Trigonal InCdGaF6 from first principles

The starting structure is a calculated one from the Alexandria database (agm005070914).

Method
r2SCAN: meta-GGA DFT (VASP), gave the structure
HSE06: hybrid DFT (VASP), at the r2SCAN geometry
PBEsol: plane-wave DFT (GPAW), relaxed for itself
PET-MAD-S 1.6: machine-learned potential, relaxed for itself

Computing times, on virtual CPUs of a shared Intel Xeon server
Method | k-points | One run
r2SCAN (VASP) | 7×7×6 | not given
PBEsol (GPAW) | 7×7×6 | 2.2 min on 2 CPUs
SCAN (GPAW) | 7×7×6 | 3 min on 4 CPUs
SCAN+rVV10 (VASP) | 7×7×6 | not given
HSE06 (VASP) | 6×6×6 | not given
SOGGA11-X (VASP) | 4×4×3 | not given
HSE06+BSE (VASP) | 5×5×5 | not given
PET-MAD-S 1.6 | n/a | under 1 s on 1 CPU
One run is the wall time to compute the 9-atom cell from scratch, at fixed geometry with those k-points, plus any analysis of its bands, orbitals and charges, which differs between methods. HSE06 (VASP) takes its exact exchange from every second k-point along each axis. The time of a method with +BSE in its name includes its semilocal bands and screening, but not the run whose gap it borrows.

Optical values are for the mean permittivity over polarisations, from direct transitions, broadened by 0.1 eV or more, and lack excitons, local fields and phonons. They have a k-mesh of their own (10×10×8), which can leave them a few per cent off. For HSE06 they come from the transitions of r2SCAN, all moved by the difference between the direct gaps, which can jump by a few tenths of an eV where that gap changes its k-point or its bands. The onset of absorption is not the band gap. In tests on known crystals, it was typically 23% too low in PBEsol and 8% too low in r2SCAN, but 9% too high with the hybrid HSE06. In tests on transparent crystals, the index at 589 nm was typically 11% too high in PBEsol and 6% too high in r2SCAN, and 3 or 4% off with the hybrid HSE06. In tests on known crystals, the index and extinction at 193 nm were typically 0.1 off, and at times 0.6. A method whose gap is too narrow can find absorption in a crystal that is really transparent at that wavelength.

Properties
Property | r2SCAN | HSE06 | PBEsol | PET-MAD-S 1.6
Band gap (eV) | 2.77 | 3.52 | 2.26 | n/a
Formation energy (eV/atom) | −2.494 | n/a | −2.237 | −2.518
Volume per atom (Å³) | 16.99 | n/a | 16.88 | 17.18
Onset of strong absorption (10 per μm), in eV | 3.62 | 4.35 | 3.22 | n/a
Reflectance at 589 nm (%) | 7.0 | 5.9 | 9.0 | n/a
Refractive index at 589 nm | 1.72 | 1.64 | 1.86 | n/a
Extinction coefficient at 193 nm | 0.47 | 0.55 | 0.87 | n/a

In r2SCAN the gap is indirect; the valence edge is mainly In s and F p. SOGGA11-X typically makes a semiconductor's gap 1.6 eV too wide. The hybrid SOGGA11-X in the program VASP disagrees on the band gap, giving 5.07 eV. Excitons were added by the Bethe-Salpeter equation (HSE06+BSE, in VASP), on r2SCAN bands moved rigidly to the gap of HSE06. The equation's k-mesh and limited bands can put its refractive index 5% off, or 10% near the absorption edge. HSE06's gap is often 1 to 3 eV too narrow in a wide-gap crystal, and about 1 eV in a thin film, which puts the excitons too low by as much, and an index up to 15% too high. In HSE06+BSE, the mean refractive index at 589 nm is 1.92.

Stability
At 0 K, PET-MAD-S 1.6 finds no imaginary vibration in a supercell of 72 atoms.

Structure
Trigonal, P312 (No. 149), with a = 5.633 Å, c = 5.565 Å
F 6l (0.3772, 0.3135, 0.194)
Ga 1e (2/3, 1/3, 0)
Cd 1a (0, 0, 0)
In 1d (1/3, 2/3, 1/2)

Cd has 6 F at 2.25 Å; In has 6 F at 2.72 Å; Ga has 6 F at 1.91 Å.